Relaxed structures: In4As3Bi

In In4As3Bi, every As atom was replaced by P or Sb. Each began in the structure of In4As3Bi, and the atoms and the lattice relaxed within its symmetry.

In4As3Bi (Amm2), relaxed in r2SCAN (our DFT code):
{"group": "Amm2", "cell": {"a": 4.422, "b": 8.888, "c": 12.565}, "sites": [["As", "2b", 0.5, 0, 0.6399], ["As", "4d", 0, 0.2483, 0.3898], ["Bi", "2b", 0.5, 0, 0.1411], ["In", "2a", 0, 0, 0.0009], ["In", "2a", 0, 0, 0.5161], ["In", "4e", 0.5, 0.2373, 0.7702]]}

In4As3Bi (Amm2), relaxed in LDA (VASP):
{"group": "Amm2", "cell": {"a": 4.367, "b": 8.781, "c": 12.397}, "sites": [["As", "2b", 0.5, 0, 0.6397], ["As", "4d", 0, 0.2479, 0.3898], ["Bi", "2b", 0.5, 0, 0.1414], ["In", "2a", 0, 0, 0.0006], ["In", "2a", 0, 0, 0.516], ["In", "4e", 0.5, 0.2368, 0.7703]]}

In4As3Bi (Amm2), relaxed in SOGGA (VASP):
{"group": "Amm2", "cell": {"a": 4.388, "b": 8.826, "c": 12.461}, "sites": [["As", "2b", 0.5, 0, 0.6397], ["As", "4d", 0, 0.2477, 0.3898], ["Bi", "2b", 0.5, 0, 0.1414], ["In", "2a", 0, 0, 0.0005], ["In", "2a", 0, 0, 0.5161], ["In", "4e", 0.5, 0.2368, 0.7702]]}

In4As3Bi (Amm2), relaxed in r2SCAN+D3(BJ)+SOC (our DFT code):
{"group": "Amm2", "cell": {"a": 4.4, "b": 8.843, "c": 12.495}, "sites": [["As", "2b", 0.5, 0, 0.6398], ["As", "4d", 0, 0.2477, 0.3897], ["Bi", "2b", 0.5, 0, 0.1411], ["In", "2a", 0, 0, 0.0006], ["In", "2a", 0, 0, 0.5162], ["In", "4e", 0.5, 0.2371, 0.7703]]}

In4P3Bi (Amm2), relaxed in r2SCAN (our DFT code):
{"group": "Amm2", "cell": {"a": 4.306, "b": 8.674, "c": 12.269}, "sites": [["Bi", "2b", 0.5, 0, 0.1416], ["In", "2a", 0, 0, 0.5164], ["In", "2a", 0, 0, 0.9964], ["In", "4e", 0.5, 0.2332, 0.7721], ["P", "2b", 0.5, 0, 0.6401], ["P", "4d", 0, 0.2481, 0.3896]]}

In4P3Bi (Amm2), relaxed in PBEsol (our DFT code):
{"group": "Amm2", "cell": {"a": 4.284, "b": 8.634, "c": 12.203}, "sites": [["Bi", "2b", 0.5, 0, 0.1418], ["In", "2a", 0, 0, 0.5165], ["In", "2a", 0, 0, 0.9959], ["In", "4e", 0.5, 0.2328, 0.7722], ["P", "2b", 0.5, 0, 0.64], ["P", "4d", 0, 0.2476, 0.3896]]}

In4P3Bi (Amm2), relaxed in LDA (VASP):
{"group": "Amm2", "cell": {"a": 4.25, "b": 8.567, "c": 12.107}, "sites": [["Bi", "2b", 0.5, 0, 0.142], ["In", "2a", 0, 0, 0.5163], ["In", "2a", 0, 0, 0.9959], ["In", "4e", 0.5, 0.2325, 0.7722], ["P", "2b", 0.5, 0, 0.6399], ["P", "4d", 0, 0.2477, 0.3896]]}

In4P3Bi (Amm2), relaxed in SOGGA (VASP):
{"group": "Amm2", "cell": {"a": 4.266, "b": 8.603, "c": 12.156}, "sites": [["Bi", "2b", 0.5, 0, 0.142], ["In", "2a", 0, 0, 0.5165], ["In", "2a", 0, 0, 0.9956], ["In", "4e", 0.5, 0.2324, 0.7723], ["P", "2b", 0.5, 0, 0.6399], ["P", "4d", 0, 0.2473, 0.3896]]}

In4P3Bi (Amm2), relaxed in r2SCAN+D3(BJ)+SOC (our DFT code):
{"group": "Amm2", "cell": {"a": 4.283, "b": 8.63, "c": 12.204}, "sites": [["Bi", "2b", 0.5, 0, 0.1416], ["In", "2a", 0, 0, 0.5166], ["In", "2a", 0, 0, 0.9961], ["In", "4e", 0.5, 0.233, 0.7722], ["P", "2b", 0.5, 0, 0.64], ["P", "4d", 0, 0.2475, 0.3896]]}

In4Sb3Bi (Amm2), relaxed in r2SCAN (our DFT code):
{"group": "Amm2", "cell": {"a": 4.667, "b": 9.364, "c": 13.207}, "sites": [["Bi", "2b", 0.5, 0, 0.1405], ["In", "2a", 0, 0, 0.0108], ["In", "2a", 0, 0, 0.5147], ["In", "4e", 0.5, 0.2462, 0.7661], ["Sb", "2b", 0.5, 0, 0.6397], ["Sb", "4d", 0, 0.2494, 0.39]]}

In4Sb3Bi (Amm2), relaxed in PBEsol (our DFT code):
{"group": "Amm2", "cell": {"a": 4.641, "b": 9.314, "c": 13.124}, "sites": [["Bi", "2b", 0.5, 0, 0.1405], ["In", "2a", 0, 0, 0.0106], ["In", "2a", 0, 0, 0.5147], ["In", "4e", 0.5, 0.2461, 0.7661], ["Sb", "2b", 0.5, 0, 0.6397], ["Sb", "4d", 0, 0.2493, 0.39]]}

In4Sb3Bi (Amm2), relaxed in LDA (VASP):
{"group": "Amm2", "cell": {"a": 4.598, "b": 9.232, "c": 13.004}, "sites": [["Bi", "2b", 0.5, 0, 0.1405], ["In", "2a", 0, 0, 0.0103], ["In", "2a", 0, 0, 0.5148], ["In", "4e", 0.5, 0.246, 0.7661], ["Sb", "2b", 0.5, 0, 0.6398], ["Sb", "4d", 0, 0.2492, 0.3901]]}

In4Sb3Bi (Amm2), relaxed in SOGGA (VASP):
{"group": "Amm2", "cell": {"a": 4.623, "b": 9.282, "c": 13.074}, "sites": [["Bi", "2b", 0.5, 0, 0.1405], ["In", "2a", 0, 0, 0.0104], ["In", "2a", 0, 0, 0.5148], ["In", "4e", 0.5, 0.2462, 0.7661], ["Sb", "2b", 0.5, 0, 0.6398], ["Sb", "4d", 0, 0.2491, 0.3901]]}

In4Sb3Bi (Amm2), relaxed in r2SCAN+D3(BJ)+SOC (our DFT code):
{"group": "Amm2", "cell": {"a": 4.647, "b": 9.311, "c": 13.136}, "sites": [["Bi", "2b", 0.5, 0, 0.1405], ["In", "2a", 0, 0, 0.0109], ["In", "2a", 0, 0, 0.5148], ["In", "4e", 0.5, 0.2459, 0.7662], ["Sb", "2b", 0.5, 0, 0.6394], ["Sb", "4d", 0, 0.2492, 0.3899]]}

In4P3Bi (Amm2), held on the lattice of In4As3Bi, relaxed in r2SCAN (our DFT code):
{"group": "Amm2", "cell": {"a": 4.422, "b": 8.889, "c": 12.565}, "sites": [["Bi", "2b", 0.5, 0, 0.141], ["In", "2a", 0, 0, 0.5166], ["In", "2a", 0, 0, 0.997], ["In", "4e", 0.5, 0.2339, 0.7718], ["P", "2b", 0.5, 0, 0.6408], ["P", "4d", 0, 0.25, 0.3894]]}

In4P3Bi (Amm2), held on the lattice of In4As3Bi, relaxed in PBEsol (our DFT code):
{"group": "Amm2", "cell": {"a": 4.404, "b": 8.854, "c": 12.504}, "sites": [["Bi", "2b", 0.5, 0, 0.1412], ["In", "2a", 0, 0, 0.5166], ["In", "2a", 0, 0, 0.9967], ["In", "4e", 0.5, 0.2335, 0.7719], ["P", "2b", 0.5, 0, 0.6407], ["P", "4d", 0, 0.2497, 0.3894]]}

In4P3Bi (Amm2), held on the lattice of In4As3Bi, relaxed in LDA (VASP):
{"group": "Amm2", "cell": {"a": 4.367, "b": 8.781, "c": 12.398}, "sites": [["Bi", "2b", 0.5, 0, 0.1413], ["In", "2a", 0, 0, 0.5165], ["In", "2a", 0, 0, 0.9967], ["In", "4e", 0.5, 0.2334, 0.772], ["P", "2b", 0.5, 0, 0.6407], ["P", "4d", 0, 0.2496, 0.3894]]}

In4P3Bi (Amm2), held on the lattice of In4As3Bi, relaxed in SOGGA (VASP):
{"group": "Amm2", "cell": {"a": 4.388, "b": 8.826, "c": 12.46}, "sites": [["Bi", "2b", 0.5, 0, 0.1413], ["In", "2a", 0, 0, 0.5166], ["In", "2a", 0, 0, 0.9964], ["In", "4e", 0.5, 0.2332, 0.7721], ["P", "2b", 0.5, 0, 0.6406], ["P", "4d", 0, 0.2494, 0.3894]]}

In4P3Bi (Amm2), held on the lattice of In4As3Bi, relaxed in r2SCAN+D3(BJ)+SOC (our DFT code):
{"group": "Amm2", "cell": {"a": 4.4, "b": 8.843, "c": 12.494}, "sites": [["Bi", "2b", 0.5, 0, 0.1411], ["In", "2a", 0, 0, 0.5166], ["In", "2a", 0, 0, 0.9967], ["In", "4e", 0.5, 0.2336, 0.772], ["P", "2b", 0.5, 0, 0.6406], ["P", "4d", 0, 0.2493, 0.3894]]}
